Sc2GeSe4 (C2/m)

This crystal was built from Sc2GeTe4 (C2/m) by replacing Te by Se.

PBEsol: plane-wave DFT (our DFT code), gave the structure
HSE06: hybrid DFT (our DFT code), at the PBEsol geometry
PET-MAD-S 1.6: machine-learned potential, relaxed for itself

Computing times, on virtual CPUs of a shared AMD EPYC server
Method | k-points | One run
PBEsol (our DFT code) | 6×4×6 | 33 s on 1 CPU
r2SCAN (our DFT code) | 6×4×6 | 45 s on 1 CPU
mTASK (VASP) | 6×4×6 | not given
revPBE0 (VASP) | 4×2×4 | not given
HSE06 (our DFT code) | 4×2×4 | 62 s on 1 CPU
PET-MAD-S 1.6 | n/a | under 1 s on 1 CPU
One run is the wall time to compute the 7-atom cell from scratch, at fixed geometry with those k-points, plus any analysis of its bands, orbitals and charges, which differs between methods.

The crystal is monoclinic (C2/m). Its primitive cell in JSON:
{"lattice_angstrom": [[0.0, 3.8358, 0.0], [-2.9124, 0.0, 5.9729], [7.206, -1.9179, 0.0273]], "species": ["Sc", "Sc", "Ge", "Se", "Se", "Se", "Se"], "fractional": [[0.2637, 0.2779, 0.5275], [0.7363, 0.7221, 0.4725], [0.0, 0.0, 0.0], [0.1261, 0.4551, 0.2522], [0.8739, 0.5449, 0.7478], [0.3623, 0.0163, 0.7246], [0.6377, 0.9837, 0.2754]]}

Property | Method and value
Band gap (eV) | PBEsol gives 0.34, HSE06 gives 0.93
Formation energy (eV/atom) | PBEsol gives −1.257
Volume per atom (Å³) | PBEsol gives 23.63, PET-MAD-S 1.6 gives 24.48
Bulk modulus (GPa) | PBEsol gives 51, PET-MAD-S 1.6 gives 51
Harmonic-mean hole mass (m_e) | PBEsol gives 0.51

In PBEsol the gap is indirect; the valence edge is mainly Se p; the conduction edge is mainly Sc d. revPBE0 typically makes a semiconductor's gap 0.6 eV too wide. The hybrid revPBE0 in the program VASP disagrees on the band gap, giving 1.52 eV. r2SCAN in our DFT code disagrees on the harmonic-mean hole mass, giving 0.75 m_e.

At 0 K, PBEsol finds no imaginary vibration at the zone centre, though PET-MAD-S 1.6 finds it unstable, with imaginary vibration in a supercell of 28 atoms (down to 33i cm⁻¹).